Computed properties of LiSbAs2 (I-42d)

This crystal was derived from CuSbAs2 (I-42d) by replacing Cu by Li.

Method
Our DFT code relaxed the cell in r2SCAN, with our DFT code's soft PAW datasets, plane waves to 500 eV, Gaussian smearing of 0.1 eV. A copy was also relaxed with the hybrid HSE06 (our DFT code), PBEsol (our DFT code) and the machine-learned potential MACE-MPA-0.

Computing times, on virtual CPUs of a shared AMD EPYC server
Method | k-points | One run
r2SCAN (our DFT code) | 9×9×9 | 2.9 min on 1 CPU
PBEsol (our DFT code) | 9×9×9 | 94 s on 1 CPU
r2SCAN+D3(BJ) (VASP) | 9×9×9 | not given
HSE06 (our DFT code) | 9×9×9 | 86 s on 16 CPUs
HISS (our DFT code) | 9×9×9 | 65 s on 16 CPUs
MACE-MPA-0 | n/a | under 1 s on 1 CPU
One run is the wall time to compute the 8-atom cell from scratch, at fixed geometry with those k-points, plus any analysis of its bands, orbitals and charges, which differs between methods.

Spin-orbit coupling is left out of the properties listed below, though the crystal holds Sb.

Structure
The crystal is tetragonal (I-42d). Its primitive cell in POSCAR format:
LiSbAs2
1.0
-3.0533 3.0533 5.6652
3.0533 -3.0533 5.6652
3.0533 3.0533 -5.6652
Li As Sb
2 4 2
Direct
0.75 0.25 0.5
0 0 0
0.63 0.625 0.505
0.375 0.88 0.005
0.12 0.125 0.495
0.875 0.37 0.995
0.25 0.75 0.5
0.5 0.5 0

Li has 4 As at 2.56 Å; Sb has 4 As at 2.60 Å.

Properties
Property | Method and value
Band gap (eV) | r2SCAN gives 0.90, HSE06 gives 1.28, PBEsol gives 0.51
Formation energy (eV/atom) | r2SCAN gives −0.174, HSE06 gives −0.161, PBEsol gives −0.046, MACE-MPA-0 gives −0.095
Volume per atom (Å³) | r2SCAN gives 26.41, HSE06 gives 26.26, PBEsol gives 25.87, MACE-MPA-0 gives 26.71
Bulk modulus (GPa) | PBEsol gives 34, MACE-MPA-0 gives 37
Harmonic-mean electron mass (m_e) | PBEsol gives 0.445
Harmonic-mean hole mass (m_e) | r2SCAN gives 0.24, HSE06 gives 0.24, PBEsol gives 0.18

In r2SCAN the gap is indirect; the valence edge is mainly As p; the conduction edge is mainly As p and Sb s.

Stability
At 0 K, r2SCAN finds no imaginary vibration at the zone centre.